Relaxed structures: TaP

Films of TaP with (100) faces were cut to different thicknesses. Each has the bulk's composition, and bare surfaces. The in-plane lattice was held at the bulk's, and all atoms relaxed.

The (100) surface of TaP (I41md), 5.0 Å film, relaxed in r2SCAN:
12
Lattice="3.322 0 0 0 11.4086 0 0 0 16.3092" pbc="T T F"
P 1.661 10.29 6.423
Ta 1.661 6 6.54
Ta 0 8.437 6.523
P 0 1.821 6.602
Ta 1.661 2.85 8.155
P 0 4.906 8.155
P 1.661 7.71 8.155
Ta 0 11.307 8.155
P 0 1.821 9.707
Ta 1.661 6 9.769
Ta 0 8.437 9.786
P 1.661 10.29 9.886

The (100) surface of TaP (I41md), 5.0 Å film, relaxed in PBEsol:
12
Lattice="3.309 0 0 0 11.2829 0 0 0 16.3092" pbc="T T F"
P 1.654 10.195 6.447
Ta 0 8.352 6.538
P 0 1.812 6.582
Ta 1.654 5.89 6.554
Ta 1.654 2.826 8.155
P 0 4.843 8.155
P 1.654 7.622 8.155
Ta 0 11.2 8.155
P 0 1.812 9.727
Ta 1.654 5.89 9.755
Ta 0 8.352 9.771
P 1.654 10.195 9.863

The (100) surface of TaP (I41md), 6.6 Å film, relaxed in r2SCAN:
16
Lattice="3.322 0 0 0 11.4086 0 0 0 17.9638" pbc="T T F"
P 0 1.84 6.333
P 1.661 10.211 6.433
Ta 1.661 6 6.72
Ta 0 8.404 6.74
Ta 1.661 2.885 7.911
Ta 0 11.391 7.941
P 0 4.864 8.162
P 1.661 7.652 8.435
P 0 1.947 9.529
P 1.661 10.569 9.802
Ta 1.661 5.687 10.023
Ta 0 8.589 10.053
Ta 0 0.296 11.243
Ta 1.661 2.699 11.223
P 0 4.507 11.531
P 1.661 7.544 11.631

The (100) surface of TaP (I41md), 6.6 Å film, relaxed in PBEsol:
16
Lattice="3.309 0 0 0 11.2829 0 0 0 17.9638" pbc="T T F"
P 0 1.809 6.356
P 1.654 10.13 6.443
Ta 1.654 5.916 6.695
Ta 0 8.318 6.731
Ta 1.654 2.851 7.944
Ta 0 11.257 7.982
P 0 4.81 8.161
P 1.654 7.567 8.411
P 0 1.926 9.553
P 1.654 10.452 9.803
Ta 1.654 5.615 9.981
Ta 0 8.492 10.02
Ta 1.654 2.677 11.233
Ta 0 0.275 11.269
P 0 4.489 11.521
P 1.654 7.451 11.608

The (100) surface of TaP (I41md), 8.3 Å film, relaxed in r2SCAN:
20
Lattice="3.322 0 0 0 11.4086 0 0 0 19.6183" pbc="T T F"
P 1.661 10.263 6.429
P 0 1.882 6.513
Ta 1.661 5.985 6.546
Ta 0 8.422 6.58
Ta 0 11.389 8.043
Ta 1.661 2.826 8.114
P 0 4.815 8.052
P 1.661 7.628 8.244
P 0 1.861 9.809
Ta 1.661 5.681 9.809
Ta 0 8.628 9.809
P 1.661 10.524 9.809
P 1.661 7.628 11.374
Ta 1.661 2.826 11.505
P 0 4.815 11.566
Ta 0 11.389 11.576
Ta 0 8.422 13.039
P 0 1.882 13.105
Ta 1.661 5.985 13.073
P 1.661 10.263 13.19

The (100) surface of TaP (I41md), 8.3 Å film, relaxed in PBEsol:
20
Lattice="3.309 0 0 0 11.2829 0 0 0 19.6183" pbc="T T F"
P 0 1.863 6.498
P 1.654 10.165 6.459
Ta 1.654 5.88 6.565
Ta 0 8.331 6.598
Ta 1.654 2.8 8.13
P 0 4.757 8.077
Ta 0 11.271 8.058
P 1.654 7.546 8.245
P 0 1.852 9.809
Ta 1.654 5.614 9.809
Ta 0 8.535 9.809
P 1.654 10.423 9.809
P 1.654 7.546 11.374
Ta 1.654 2.8 11.488
P 0 4.757 11.542
Ta 0 11.271 11.561
Ta 0 8.331 13.02
P 0 1.863 13.12
Ta 1.654 5.88 13.053
P 1.654 10.165 13.159

The (100) surface of TaP (I41md), 9.9 Å film, relaxed in r2SCAN:
24
Lattice="3.322 0 0 0 11.4086 0 0 0 21.2729" pbc="T T F"
P 0 1.861 6.429
P 1.661 10.242 6.397
Ta 1.661 5.987 6.639
Ta 0 8.404 6.656
Ta 1.661 2.847 8.011
Ta 0 11.379 7.956
P 0 4.83 8.111
P 1.661 7.654 8.328
P 0 1.885 9.68
P 1.661 10.49 9.739
Ta 1.661 5.705 9.877
Ta 0 8.584 9.943
Ta 1.661 2.88 11.33
Ta 0 0.001 11.396
P 0 4.786 11.534
P 1.661 7.59 11.593
P 0 1.95 12.945
P 1.661 10.535 13.162
Ta 1.661 5.675 13.317
Ta 0 8.551 13.262
Ta 0 0.283 14.634
Ta 1.661 2.7 14.617
P 1.661 7.565 14.844
P 0 4.538 14.876

The (100) surface of TaP (I41md), 9.9 Å film, relaxed in PBEsol:
24
Lattice="3.309 0 0 0 11.2829 0 0 0 21.2729" pbc="T T F"
P 0 1.844 6.433
P 1.654 10.144 6.422
Ta 1.654 5.886 6.65
Ta 0 8.314 6.667
Ta 1.654 2.822 8.026
Ta 0 11.254 7.979
P 0 4.778 8.142
P 1.654 7.57 8.325
P 0 1.872 9.686
P 1.654 10.378 9.737
Ta 1.654 5.641 9.883
Ta 0 8.486 9.938
Ta 1.654 2.845 11.335
Ta 0 -0.001 11.39
P 0 4.737 11.536
P 1.654 7.513 11.587
P 0 1.928 12.948
P 1.654 10.42 13.131
Ta 0 8.464 13.247
Ta 1.654 5.613 13.294
Ta 0 0.245 14.623
Ta 1.654 2.672 14.606
P 1.654 7.486 14.84
P 0 4.503 14.851
